Computed properties of MgZnSi2O6 (P3m1)

This crystal was built from CdZnSi2O6 (P3m1; itself made from InGaO3 by substitution) by replacing Cd by Mg.

The geometry is from r2SCAN (VASP, 520 eV cutoff) under symmetry constraints. Single-point runs followed with the hybrid HSE06 (VASP). Values from PBEsol (VASP) follow a separate relaxation.

Computing times, on virtual CPUs of a shared Intel Xeon server
Method | k-points | One run
r2SCAN (VASP) | 11×11×3 | 5.5 min on 1 CPU
PBEsol (VASP) | 11×11×3 | 78 s on 1 CPU
HSE06 (VASP) | 12×12×4 | 39 min on 16 CPUs
RPA@r2SCAN (VASP) | n/a | 50 min on 16 CPUs
One run is the wall time to compute the 10-atom cell from scratch, at fixed geometry with those k-points, plus any analysis of its bands, orbitals and charges, which differs between methods. HSE06 (VASP) takes its exact exchange from every second k-point along each axis. The RPA's time for a cell covers about twenty starts of its program, on the primitive cell and several k-meshes, which count as one run.

A machine-learned potential finds that this structure, once disturbed, distorts and gains at least 313 meV per atom. Optical values are for the mean permittivity over polarisations, from direct transitions, broadened by 0.1 eV or more, and lack excitons, local fields and phonons. They have a k-mesh of their own (16×16×4), which can leave them a few per cent off. For HSE06 they come from the transitions of r2SCAN, all moved by the difference between the direct gaps, which can jump by a few tenths of an eV where that gap changes its k-point or its bands. The onset of absorption is not the band gap. In tests on known crystals, it was typically 23% too low in PBEsol and 8% too low in r2SCAN, but 9% too high with the hybrid HSE06.

The crystal is trigonal (P3m1). Its primitive cell in JSON:
{"lattice_angstrom": [[3.091, 0.0, 0.0], [-1.5455, 2.6769, 0.0], [0.0, 0.0, 11.4395]], "species": ["O", "O", "O", "O", "O", "O", "Si", "Si", "Zn", "Mg"], "fractional": [[0.6667, 0.3333, 0.3834], [0.0, 0.0, 0.9599], [0.0, 0.0, 0.5738], [0.6667, 0.3333, 0.0892], [0.3333, 0.6667, 0.2333], [0.3333, 0.6667, 0.8196], [0.6667, 0.3333, 0.2424], [0.3333, 0.6667, 0.9731], [0.0, 0.0, 0.7334], [0.3333, 0.6667, 0.4919]]}

Band gap (eV): r2SCAN gives 1.86, HSE06 gives 2.89, PBEsol gives 1.23
Formation energy (eV/atom): r2SCAN gives −2.210, PBEsol gives −2.106
Volume per atom (Å³): r2SCAN gives 9.47, PBEsol gives 9.54
Onset of strong absorption (10 per μm), in eV: r2SCAN gives 4.30, HSE06 gives 4.84, PBEsol gives 3.53

In r2SCAN the gap is direct; the valence edge is mainly O p; the conduction edge is mainly Si s and O s.

At 0 K, the machine-learned potential MACE-MPA-0 finds it unstable against strain. The RPA's numerical error is about 5 meV per atom in a crystal with a clear gap and 15 in one without, or at times three times that, so it doesn't resolve smaller differences. In RPA@r2SCAN (VASP), at the r2SCAN geometry, this crystal's formation energy from the elements is −2.236 eV/atom.